Relaxed structures: GeBi2Te4

In GeBi2Te4, one Bi atom in 8 was replaced by Zn, Mo or In. All runs used one cell of 28 atoms, in which the atoms and the lattice relaxed.

GeBi2Te4 (R-3m), relaxed in vdW-DF3-opt2 (Quantum ESPRESSO):
{"group": "R-3m", "cell": {"a": 4.349, "c": 41.421}, "sites": [["Bi", "6c", 0, 0, 0.4236], ["Ge", "3a", 0, 0, 0], ["Te", "6c", 0, 0, 0.1326], ["Te", "6c", 0, 0, 0.2935]]}

Zn substituting for Bi in GeBi2Te4 (R-3m), 1 in 8, relaxed in r2SCAN+rVV10 (our DFT code):
{"group": "R3m", "cell": {"a": 8.59, "c": 41.973}, "sites": [["Bi", "3a", 0, 0, 0.5788], ["Bi", "9b", 0.167, 0.334, 0.9087], ["Bi", "9b", 0.1684, 0.3367, 0.7546], ["Ge", "3a", 0, 0, 0.006], ["Ge", "9b", 0.1677, 0.3353, 0.3316], ["Te", "3a", 0, 0, 0.1308], ["Te", "3a", 0, 0, 0.2927], ["Te", "3a", 0, 0, 0.7049], ["Te", "3a", 0, 0, 0.8675], ["Te", "9b", 0.1671, 0.3342, 0.6261], ["Te", "9b", 0.1682, 0.3364, 0.2006], ["Te", "9b", 0.1688, 0.3376, 0.4631], ["Te", "9b", 0.1691, 0.3381, 0.039], ["Zn", "3a", 0, 0, 0.4479]]}

Zn substituting for Bi in GeBi2Te4 (R-3m), 1 in 8, relaxed in rVV10 (our DFT code):
{"group": "R3m", "cell": {"a": 8.795, "c": 41.991}, "sites": [["Bi", "3a", 0, 0, 0.9227], ["Bi", "9b", 0.0004, 0.5002, 0.9262], ["Bi", "9b", 0.0035, 0.5017, 0.0772], ["Ge", "3a", 0, 0, 0.4937], ["Ge", "9b", 0.0017, 0.5009, 0.5016], ["Te", "3a", 0, 0, 0.2082], ["Te", "3a", 0, 0, 0.3671], ["Te", "3a", 0, 0, 0.6346], ["Te", "3a", 0, 0, 0.794], ["Te", "9b", 0.0002, 0.5001, 0.2082], ["Te", "9b", 0.0023, 0.5012, 0.6347], ["Te", "9b", 0.0027, 0.5014, 0.3683], ["Te", "9b", 0.0045, 0.5023, 0.7932], ["Zn", "3a", 0, 0, 0.0514]]}

Mo substituting for Bi in GeBi2Te4 (R-3m), 1 in 8, spin-polarized, relaxed in r2SCAN+rVV10 (our DFT code):
{"group": "R3m", "cell": {"a": 8.626, "c": 41.746}, "sites": [["Bi", "3a", 0, 0, 0.9248], ["Bi", "9b", 0.1672, 0.3345, 0.2556], ["Bi", "9b", 0.1674, 0.3348, 0.4096], ["Ge", "3a", 0, 0, 0.505], ["Ge", "9b", 0.1699, 0.3397, 0.831], ["Mo", "3a", 0, 0, 0.0817], ["Te", "3a", 0, 0, 0.206], ["Te", "3a", 0, 0, 0.3683], ["Te", "3a", 0, 0, 0.6313], ["Te", "3a", 0, 0, 0.7937], ["Te", "9b", 0.0033, 0.5016, 0.2051], ["Te", "9b", 0.0272, 0.5136, 0.7903], ["Te", "9b", 0.1673, 0.3346, 0.9646], ["Te", "9b", 0.1818, 0.3635, 0.7067]]}

Mo substituting for Bi in GeBi2Te4 (R-3m), 1 in 8, spin-polarized, relaxed in rVV10 (our DFT code):
{"group": "R3m", "cell": {"a": 8.82, "c": 41.558}, "sites": [["Bi", "3a", 0, 0, 0.4263], ["Bi", "9b", 0.1673, 0.3346, 0.908], ["Bi", "9b", 0.1675, 0.3349, 0.7579], ["Ge", "3a", 0, 0, 0.0042], ["Ge", "9b", 0.1695, 0.339, 0.3313], ["Mo", "3a", 0, 0, 0.5794], ["Te", "3a", 0, 0, 0.1343], ["Te", "3a", 0, 0, 0.2926], ["Te", "3a", 0, 0, 0.7073], ["Te", "3a", 0, 0, 0.8658], ["Te", "9b", 0.0001, 0.5, 0.1339], ["Te", "9b", 0.0045, 0.5022, 0.7059], ["Te", "9b", 0.0295, 0.5148, 0.2886], ["Te", "9b", 0.1824, 0.3648, 0.2044]]}

In substituting for Bi in GeBi2Te4 (R-3m), 1 in 8, relaxed in r2SCAN+rVV10 (our DFT code):
{"group": "R3m", "cell": {"a": 8.636, "c": 41.825}, "sites": [["Bi", "3a", 0, 0, 0.077], ["Bi", "9b", 0.0007, 0.5003, 0.9231], ["Bi", "9b", 0.0011, 0.5006, 0.0775], ["Ge", "3a", 0, 0, 0.4987], ["Ge", "9b", 0.0026, 0.5013, 0.501], ["In", "3a", 0, 0, 0.9208], ["Te", "3a", 0, 0, 0.2061], ["Te", "3a", 0, 0, 0.3684], ["Te", "3a", 0, 0, 0.6315], ["Te", "3a", 0, 0, 0.7937], ["Te", "9b", 0.0117, 0.5059, 0.6289], ["Te", "9b", 0.1668, 0.3335, 0.7024], ["Te", "9b", 0.1676, 0.3352, 0.1278], ["Te", "9b", 0.1715, 0.343, 0.5405]]}

In substituting for Bi in GeBi2Te4 (R-3m), 1 in 8, relaxed in rVV10 (our DFT code):
{"group": "R3m", "cell": {"a": 8.837, "c": 41.706}, "sites": [["Bi", "3a", 0, 0, 0.5754], ["Bi", "9b", 0.0007, 0.5004, 0.4249], ["Bi", "9b", 0.0014, 0.5007, 0.5754], ["Ge", "3a", 0, 0, 0.9994], ["Ge", "9b", 0.0023, 0.5011, 0.0008], ["In", "3a", 0, 0, 0.4239], ["Te", "3a", 0, 0, 0.1339], ["Te", "3a", 0, 0, 0.2924], ["Te", "3a", 0, 0, 0.7072], ["Te", "3a", 0, 0, 0.8655], ["Te", "9b", 0.0081, 0.5041, 0.1319], ["Te", "9b", 0.1669, 0.3339, 0.1998], ["Te", "9b", 0.1677, 0.3354, 0.6266], ["Te", "9b", 0.1711, 0.3422, 0.0415]]}

In substituting for Bi in GeBi2Te4 (R-3m), 1 in 8, relaxed in vdW-DF3-opt2 (Quantum ESPRESSO):
{"group": "R3m", "cell": {"a": 8.67, "c": 41.234}, "sites": [["Bi", "3a", 0, 0, 0.4237], ["Bi", "9b", 0.1669, 0.3337, 0.9092], ["Bi", "9b", 0.1673, 0.3346, 0.7573], ["Ge", "3a", 0, 0, 0.0001], ["Ge", "9b", 0.1674, 0.3349, 0.3327], ["In", "3a", 0, 0, 0.5769], ["Te", "3a", 0, 0, 0.1341], ["Te", "3a", 0, 0, 0.2933], ["Te", "3a", 0, 0, 0.7069], ["Te", "3a", 0, 0, 0.8665], ["Te", "9b", 0.0006, 0.5003, 0.1331], ["Te", "9b", 0.0018, 0.5009, 0.7061], ["Te", "9b", 0.0088, 0.5044, 0.2924], ["Te", "9b", 0.1714, 0.3428, 0.2021]]}
